Orthorhombic RhNiAl from first principles

This crystal was modelled from RhCoAl (Fmmm; itself made from Al2Cu by substitution) by replacing Co by Ni.

Method
Structure relaxed by PBEsol in the program VASP.

Computing times, on virtual CPUs of a shared Intel Xeon server
Method | k-points | One run
PBEsol (VASP) | 10×10×10 | 2.4 min on 2 CPUs
r2SCAN (VASP) | 10×10×10 | 15 min on 2 CPUs
One run is the wall time to compute the 6-atom cell from scratch, at fixed geometry with those k-points, plus any analysis of its bands, orbitals and charges, which differs between methods.

A machine-learned potential finds that this structure, once disturbed, distorts and gains at least 269 meV per atom. The properties listed below are for a state with no moment on Ni. The density of states is a broadened average over interpolated bands, and can be 20% or more from the value at the Fermi level itself.

Structure
{"space_group": "Fmmm (No. 69)", "abc_angstrom": [5.25, 7.731, 8.738], "angles": [90, 90, 90], "sites": [["Al", "8i", 0, 0, 0.3407], ["Ni", "8h", 0, 0.2442, 0], ["Rh", "8f", 0.25, 0.25, 0.25]]}

Properties
Property | PBEsol
Formation energy (eV/atom) | −0.240
Volume per atom (Å³) | 14.78
Density of states at E_F (states/eV per atom) | 0.65

It has no band gap in PBEsol, and the states at the Fermi level are mainly Ni d and Rh d. The machine-learned potential SevenNet-0 has no result, as it relaxes the crystal to another structure.